Relaxed structures: CoNiCu2Al6

One point defect at a time was put into CoNiCu2Al6: Al vacancy (next to 6 Al, 4 Cu and 1 Ni); Al vacancy (next to 3 Cu and 3 Ni); Al vacancy (next to 6 Al, 3 Co and 3 Cu). The perfect cell has 30 atoms. Its lattice was held, and the atoms relaxed.

A neutral Al vacancy (next to 6 Al, 4 Cu and 1 Ni) in CoNiCu2Al6 (P3m1), 30-atom cell, relaxed in PBEsol:
{"group": "P31m", "cell": {"a": 6.998, "c": 9.821}, "sites": [["Al", "1a", 0, 0, 0.6821], ["Al", "2b", "1/3", "2/3", 0.1747], ["Al", "2b", "1/3", "2/3", 0.6774], ["Al", "3c", 0, 0.3182, 0.3224], ["Al", "3c", 0, 0.3342, 0.8175], ["Al", "3c", 0, 0.6653, 0.5233], ["Al", "3c", 0, 0.6712, 0.9865], ["Co", "3c", 0, 0.3327, 0.5693], ["Cu", "1a", 0, 0, 0.4361], ["Cu", "2b", "1/3", "2/3", 0.4248], ["Cu", "3c", 0, 0.3351, 0.0709], ["Ni", "1a", 0, 0, 0.9273], ["Ni", "2b", "1/3", "2/3", 0.9283]]}

A neutral Al vacancy (next to 3 Cu and 3 Ni) in CoNiCu2Al6 (P3m1), 30-atom cell, relaxed in PBEsol:
{"group": "P31m", "cell": {"a": 6.998, "c": 9.821}, "sites": [["Al", "1a", 0, 0, 0.5307], ["Al", "2b", "1/3", "2/3", 0.5257], ["Al", "2b", "1/3", "2/3", 0.9789], ["Al", "3c", 0, 0.3358, 0.1722], ["Al", "3c", 0, 0.3391, 0.6798], ["Al", "3c", 0, 0.6663, 0.3269], ["Al", "3c", 0, 0.6746, 0.818], ["Co", "3c", 0, 0.6679, 0.5703], ["Cu", "3c", 0, 0.3319, 0.4261], ["Cu", "3c", 0, 0.6776, 0.0709], ["Ni", "3c", 0, 0.3243, 0.9291]]}

A neutral Al vacancy (next to 6 Al, 3 Co and 3 Cu) in CoNiCu2Al6 (P3m1), 30-atom cell, relaxed in PBEsol:
{"group": "P31m", "cell": {"a": 6.998, "c": 9.821}, "sites": [["Al", "1a", 0, 0, 0.9786], ["Al", "2b", "1/3", "2/3", 0.5279], ["Al", "2b", "1/3", "2/3", 0.9802], ["Al", "3c", 0, 0.33, 0.6752], ["Al", "3c", 0, 0.335, 0.175], ["Al", "3c", 0, 0.6643, 0.8141], ["Al", "3c", 0, 0.6688, 0.3299], ["Co", "3c", 0, 0.6829, 0.5708], ["Cu", "3c", 0, 0.3299, 0.4264], ["Cu", "3c", 0, 0.6686, 0.0719], ["Ni", "3c", 0, 0.3336, 0.9292]]}
